Relaxed structures: MgMnGe

Films of MgMnGe with (100) faces were cut to different thicknesses. Each has the bulk's composition, and bare surfaces. The in-plane lattice was held at the bulk's, and all atoms relaxed.

MgMnGe (P4/nmm), spin-polarized, relaxed in PBEsol:
{"group": "P4/nmm", "origin": 2, "cell": {"a": 3.828, "c": 6.444}, "sites": [["Ge", "2c", 0.25, 0.25, 0.7362], ["Mg", "2c", 0.25, 0.25, 0.168], ["Mn", "2b", 0.25, 0.75, 0.5]]}

The (100) surface of MgMnGe (P4/nmm), 3.8 Å film, spin-polarized, relaxed in PBEsol:
6
Lattice="3.8283 0 0 0 6.4444 0 0 0 14.9141" pbc="T T F"
Ge 0 4.759 6.35
Mg 0 1.026 6.585
Mn 1.914 3.338 6.609
Mn 0 3.107 8.305
Mg 1.914 5.419 8.329
Ge 1.914 1.685 8.565

The (100) surface of MgMnGe (P4/nmm), 5.7 Å film, spin-polarized, relaxed in PBEsol:
9
Lattice="3.8283 0 0 0 6.4444 0 0 0 16.8283" pbc="T T F"
Ge 0 4.729 6.398
Mg 0 1.046 6.494
Mn 1.914 3.306 6.692
Ge 1.914 1.592 8.414
Mn 0 3.233 8.414
Mg 1.914 5.396 8.414
Mn 1.914 3.306 10.136
Mg 0 1.046 10.334
Ge 0 4.729 10.43

The (100) surface of MgMnGe (P4/nmm), 7.7 Å film, spin-polarized, relaxed in PBEsol:
12
Lattice="3.8283 0 0 0 6.4444 0 0 0 18.7424" pbc="T T F"
Ge 0 4.725 6.376
Mg 0 1.074 6.497
Mn 1.914 3.318 6.649
Ge 1.914 1.657 8.433
Mn 0 3.222 8.446
Mg 1.914 5.393 8.38
Mn 1.914 3.222 10.296
Ge 0 4.787 10.309
Mg 0 1.051 10.362
Mn 0 3.127 12.094
Mg 1.914 5.371 12.246
Ge 1.914 1.719 12.366

The (100) surface of MgMnGe (P4/nmm), 9.6 Å film, spin-polarized, relaxed in PBEsol:
15
Lattice="3.8283 0 0 0 6.4444 0 0 0 20.6566" pbc="T T F"
Ge 0 4.721 6.368
Mg 0 1.064 6.489
Mn 1.914 3.309 6.649
Ge 1.914 1.657 8.435
Mn 0 3.22 8.432
Mg 1.914 5.377 8.394
Mg 0 1.056 10.328
Mn 1.914 3.216 10.328
Ge 0 4.747 10.328
Ge 1.914 1.657 12.222
Mn 0 3.22 12.225
Mg 1.914 5.377 12.263
Mn 1.914 3.309 14.007
Mg 0 1.064 14.167
Ge 0 4.721 14.289
